Relaxed structures: Ba3Ge2Si2

Biaxial strain was applied to Ba3Ge2Si2 in the (001) plane. Positive strain is tensile. Indices refer to the conventional cell of the ordered crystal (Immm). The atoms and the rest of the lattice relaxed, so that the only stress is the imposed one.

Ba3Ge2Si2 (Immm), +0.75% biaxial strain in the (001) plane, relaxed in r2SCAN (VASP):
{"group": "Immm", "cell": {"a": 4.223, "b": 5.131, "c": 19.18}, "sites": [["Ba", "2a", 0, 0, 0], ["Ba", "4j", 0, 0.5, 0.3183], ["Ge", "4j", 0, 0.5, 0.1332], ["Si", "4i", 0, 0, 0.4371]]}

Ba3Ge2Si2 (Immm), +0.75% biaxial strain in the (001) plane, relaxed in PBEsol (GPAW):
{"group": "Immm", "cell": {"a": 4.181, "b": 5.039, "c": 19.112}, "sites": [["Ba", "2a", 0, 0, 0], ["Ba", "4j", 0, 0.5, 0.3172], ["Ge", "4j", 0, 0.5, 0.1336], ["Si", "4i", 0, 0, 0.4375]]}

Ba3Ge2Si2 (Immm), +1.5% biaxial strain in the (001) plane, relaxed in r2SCAN (VASP):
{"group": "Immm", "cell": {"a": 4.254, "b": 5.169, "c": 19.115}, "sites": [["Ba", "2a", 0, 0, 0], ["Ba", "4j", 0, 0.5, 0.3185], ["Ge", "4j", 0, 0.5, 0.1333], ["Si", "4i", 0, 0, 0.4369]]}

Ba3Ge2Si2 (Immm), +1.5% biaxial strain in the (001) plane, relaxed in PBEsol (GPAW):
{"group": "Immm", "cell": {"a": 4.212, "b": 5.077, "c": 19.034}, "sites": [["Ba", "2a", 0, 0, 0], ["Ba", "4j", 0, 0.5, 0.3176], ["Ge", "4j", 0, 0.5, 0.1338], ["Si", "4i", 0, 0, 0.4372]]}

Ba3Ge2Si2 (Immm), +2.25% biaxial strain in the (001) plane, relaxed in r2SCAN (VASP):
{"group": "Immm", "cell": {"a": 4.286, "b": 5.207, "c": 19.051}, "sites": [["Ba", "2a", 0, 0, 0], ["Ba", "4j", 0, 0.5, 0.3188], ["Ge", "4j", 0, 0.5, 0.1333], ["Si", "4i", 0, 0, 0.4367]]}

Ba3Ge2Si2 (Immm), +2.25% biaxial strain in the (001) plane, relaxed in PBEsol (GPAW):
{"group": "Immm", "cell": {"a": 4.243, "b": 5.115, "c": 18.96}, "sites": [["Ba", "2a", 0, 0, 0], ["Ba", "4j", 0, 0.5, 0.3179], ["Ge", "4j", 0, 0.5, 0.1339], ["Si", "4i", 0, 0, 0.4369]]}

Ba3Ge2Si2 (Immm), +2.25% biaxial strain in the (001) plane, other dimensions held, relaxed in r2SCAN (VASP):
{"group": "Immm", "cell": {"a": 4.286, "b": 5.207, "c": 19.249}, "sites": [["Ba", "2a", 0, 0, 0], ["Ba", "4j", 0, 0.5, 0.3193], ["Ge", "4j", 0, 0.5, 0.1329], ["Si", "4i", 0, 0, 0.437]]}

Ba3Ge2Si2 (Immm), +2.25% biaxial strain in the (001) plane, other dimensions held, relaxed in PBEsol (GPAW):
{"group": "Immm", "cell": {"a": 4.243, "b": 5.115, "c": 19.194}, "sites": [["Ba", "2a", 0, 0, 0], ["Ba", "4j", 0, 0.5, 0.3185], ["Ge", "4j", 0, 0.5, 0.1333], ["Si", "4i", 0, 0, 0.4374]]}
